Relaxed structures: Li

In pure Li, one Li atom in 48 (site 1 of 2) was replaced by Y, Cd or Au. All runs used one cell of 48 atoms, in which the atoms and the lattice relaxed.

Li (R-3m), relaxed in r2SCAN+D3(BJ) (VASP):
{"group": "R-3m", "cell": {"a": 3.058, "c": 22.295}, "sites": [["Li", "3a", 0, 0, 0], ["Li", "6c", 0, 0, 0.2223]]}

Li (R-3m), relaxed in PBE (SIESTA):
{"group": "R-3m", "cell": {"a": 3.036, "c": 22.298}, "sites": [["Li", "3a", 0, 0, 0], ["Li", "6c", 0, 0, 0.2223]]}

Y substituting for Li (site 1 of 2) in Li (R-3m), 1 in 48, relaxed in PBEsol (GPAW):
{"group": "R3m", "cell": {"a": 12.299, "c": 22.681}, "sites": [["Li", "3a", 0, 0, 0.4987], ["Li", "3a", 0, 0, 0.7237], ["Li", "9b", 0.0004, 0.5002, 0.2785], ["Li", "9b", 0.0829, 0.1658, 0.9452], ["Li", "9b", 0.0866, 0.1731, 0.3921], ["Li", "9b", 0.0876, 0.1753, 0.1601], ["Li", "9b", 0.1638, 0.0819, 0.6117], ["Li", "9b", 0.1671, 0.0836, 0.0551], ["Li", "9b", 0.1675, 0.0838, 0.8341], ["Li", "9b", 0.1701, 0.3402, 0.8362], ["Li", "9b", 0.1719, 0.3438, 0.051], ["Li", "18c", 0.0012, 0.25, 0.7234], ["Li", "18c", 0.0032, 0.2604, 0.2775], ["Li", "18c", 0.0833, 0.4166, 0.1675], ["Y", "3a", 0, 0, 0.2753]]}

Y substituting for Li (site 1 of 2) in Li (R-3m), 1 in 48, relaxed in PBE (SIESTA):
{"group": "R3m", "cell": {"a": 12.189, "c": 22.475}, "sites": [["Li", "3a", 0, 0, 0.4989], ["Li", "3a", 0, 0, 0.7239], ["Li", "9b", 0.0006, 0.5003, 0.2785], ["Li", "9b", 0.0829, 0.1659, 0.9448], ["Li", "9b", 0.0869, 0.1738, 0.3927], ["Li", "9b", 0.0881, 0.1761, 0.1592], ["Li", "9b", 0.1633, 0.0817, 0.6118], ["Li", "9b", 0.1672, 0.0836, 0.0544], ["Li", "9b", 0.1679, 0.0839, 0.8343], ["Li", "9b", 0.1704, 0.3408, 0.8363], ["Li", "9b", 0.1721, 0.3443, 0.0507], ["Li", "18c", 0.0001, 0.2495, 0.5011], ["Li", "18c", 0.0014, 0.2502, 0.7237], ["Li", "18c", 0.0033, 0.2618, 0.2776], ["Y", "3a", 0, 0, 0.2752]]}

Cd substituting for Li (site 1 of 2) in Li (R-3m), 1 in 48, relaxed in PBEsol (GPAW):
{"group": "R3m", "cell": {"a": 12.207, "c": 22.461}, "sites": [["Cd", "3a", 0, 0, 0.2779], ["Li", "3a", 0, 0, 0.4994], ["Li", "3a", 0, 0, 0.7212], ["Li", "9b", 0.0003, 0.5002, 0.4996], ["Li", "9b", 0.0023, 0.5012, 0.7238], ["Li", "9b", 0.0812, 0.1625, 0.3859], ["Li", "9b", 0.0813, 0.1626, 0.1703], ["Li", "9b", 0.0838, 0.1676, 0.9446], ["Li", "9b", 0.1661, 0.0831, 0.0566], ["Li", "9b", 0.1664, 0.0832, 0.833], ["Li", "9b", 0.167, 0.3339, 0.6111], ["Li", "9b", 0.1685, 0.0843, 0.6105], ["Li", "18c", 0.0002, 0.2504, 0.4995], ["Li", "18c", 0.0828, 0.4157, 0.3884], ["Li", "18c", 0.0899, 0.4222, 0.9446]]}

Cd substituting for Li (site 1 of 2) in Li (R-3m), 1 in 48, relaxed in PBE (SIESTA):
{"group": "R3m", "cell": {"a": 12.093, "c": 22.274}, "sites": [["Cd", "3a", 0, 0, 0.2777], ["Li", "3a", 0, 0, 0.4998], ["Li", "3a", 0, 0, 0.7217], ["Li", "9b", 0.0002, 0.5001, 0.4996], ["Li", "9b", 0.0021, 0.5011, 0.7235], ["Li", "9b", 0.0818, 0.1636, 0.3868], ["Li", "9b", 0.0819, 0.1637, 0.169], ["Li", "9b", 0.0836, 0.1671, 0.9444], ["Li", "9b", 0.1661, 0.0831, 0.056], ["Li", "9b", 0.1666, 0.0833, 0.8333], ["Li", "9b", 0.1668, 0.3337, 0.6111], ["Li", "9b", 0.1678, 0.0839, 0.6108], ["Li", "18c", 0.0003, 0.2501, 0.4997], ["Li", "18c", 0.083, 0.416, 0.3886], ["Li", "18c", 0.0878, 0.4204, 0.9445]]}

Au substituting for Li (site 1 of 2) in Li (R-3m), 1 in 48, relaxed in PBEsol (GPAW):
{"group": "R3m", "cell": {"a": 12.171, "c": 22.242}, "sites": [["Au", "3a", 0, 0, 0.7784], ["Li", "3a", 0, 0, 0.22], ["Li", "3a", 0, 0, 0.9983], ["Li", "9b", 0.0024, 0.5012, 0.9987], ["Li", "9b", 0.005, 0.5025, 0.2258], ["Li", "9b", 0.0786, 0.1573, 0.6747], ["Li", "9b", 0.0789, 0.1578, 0.8827], ["Li", "9b", 0.0843, 0.1685, 0.4453], ["Li", "9b", 0.1653, 0.0827, 0.5586], ["Li", "9b", 0.1654, 0.0827, 0.3323], ["Li", "9b", 0.1675, 0.3351, 0.111], ["Li", "9b", 0.1695, 0.0848, 0.1093], ["Li", "18c", 0.0006, 0.2516, 0.9993], ["Li", "18c", 0.0828, 0.4148, 0.8871], ["Li", "18c", 0.0978, 0.4289, 0.445]]}

Au substituting for Li (site 1 of 2) in Li (R-3m), 1 in 48, relaxed in r2SCAN+D3(BJ) (VASP):
{"group": "R3m", "cell": {"a": 12.1, "c": 22.061}, "sites": [["Au", "3a", 0, 0, 0.2784], ["Li", "3a", 0, 0, 0.4981], ["Li", "3a", 0, 0, 0.7198], ["Li", "9b", 0.0025, 0.5012, 0.4987], ["Li", "9b", 0.0053, 0.5027, 0.726], ["Li", "9b", 0.0786, 0.1572, 0.1749], ["Li", "9b", 0.0789, 0.1578, 0.3826], ["Li", "9b", 0.0842, 0.1685, 0.9454], ["Li", "9b", 0.1653, 0.0827, 0.0587], ["Li", "9b", 0.1654, 0.0827, 0.8323], ["Li", "9b", 0.1676, 0.3352, 0.6111], ["Li", "9b", 0.1696, 0.0848, 0.6091], ["Li", "18c", 0.0007, 0.2517, 0.4992], ["Li", "18c", 0.0828, 0.4148, 0.387], ["Li", "18c", 0.0977, 0.4287, 0.945]]}

Au substituting for Li (site 1 of 2) in Li (R-3m), 1 in 48, relaxed in PBE (SIESTA):
{"group": "R3m", "cell": {"a": 12.041, "c": 22.118}, "sites": [["Au", "3a", 0, 0, 0.2783], ["Li", "3a", 0, 0, 0.4985], ["Li", "3a", 0, 0, 0.7206], ["Li", "9b", 0.0024, 0.5012, 0.4987], ["Li", "9b", 0.0047, 0.5024, 0.7255], ["Li", "9b", 0.0795, 0.1589, 0.1735], ["Li", "9b", 0.0797, 0.1593, 0.3835], ["Li", "9b", 0.084, 0.168, 0.9452], ["Li", "9b", 0.1655, 0.0828, 0.8326], ["Li", "9b", 0.1656, 0.0828, 0.058], ["Li", "9b", 0.1674, 0.3348, 0.611], ["Li", "9b", 0.1689, 0.0844, 0.6095], ["Li", "18c", 0.0006, 0.2513, 0.4994], ["Li", "18c", 0.0832, 0.4154, 0.3874], ["Li", "18c", 0.0954, 0.4266, 0.9448]]}
